Relaxed structures: NaGdSSe

Biaxial strain was applied to NaGdSSe in the (0001) plane. Positive strain is tensile. The atoms and the rest of the lattice relaxed, so that the only stress is the imposed one.

NaGdSSe (R3m), -3% biaxial strain in the (0001) plane, spin-polarized, relaxed in PBEsol (VASP):
{"group": "R3m", "cell": {"a": 3.933, "c": 20.678}, "sites": [["Gd", "3a", 0, 0, 0.9962], ["Na", "3a", 0, 0, 0.5026], ["S", "3a", 0, 0, 0.2563], ["Se", "3a", 0, 0, 0.7449]]}

NaGdSSe (R3m), -1.5% biaxial strain in the (0001) plane, spin-polarized, relaxed in PBEsol (VASP):
{"group": "R3m", "cell": {"a": 3.994, "c": 20.434}, "sites": [["Gd", "3a", 0, 0, 0.0039], ["Na", "3a", 0, 0, 0.4975], ["S", "3a", 0, 0, 0.7432], ["Se", "3a", 0, 0, 0.2554]]}

NaGdSSe (R3m), +1.5% biaxial strain in the (0001) plane, spin-polarized, relaxed in PBEsol (VASP):
{"group": "R3m", "cell": {"a": 4.115, "c": 19.945}, "sites": [["Gd", "3a", 0, 0, 0.004], ["Na", "3a", 0, 0, 0.498], ["S", "3a", 0, 0, 0.742], ["Se", "3a", 0, 0, 0.256]]}

NaGdSSe (R3m), +3% biaxial strain in the (0001) plane, spin-polarized, relaxed in PBEsol (VASP):
{"group": "R3m", "cell": {"a": 4.176, "c": 19.687}, "sites": [["Gd", "3a", 0, 0, 0.996], ["Na", "3a", 0, 0, 0.5018], ["S", "3a", 0, 0, 0.2586], ["Se", "3a", 0, 0, 0.7437]]}

NaGdSSe (R3m), +3% biaxial strain in the (0001) plane, other dimensions held, spin-polarized, relaxed in PBEsol (VASP):
{"group": "R3m", "cell": {"a": 4.176, "c": 20.189}, "sites": [["Gd", "3a", 0, 0, 0.9961], ["Na", "3a", 0, 0, 0.5017], ["S", "3a", 0, 0, 0.2597], ["Se", "3a", 0, 0, 0.7425]]}
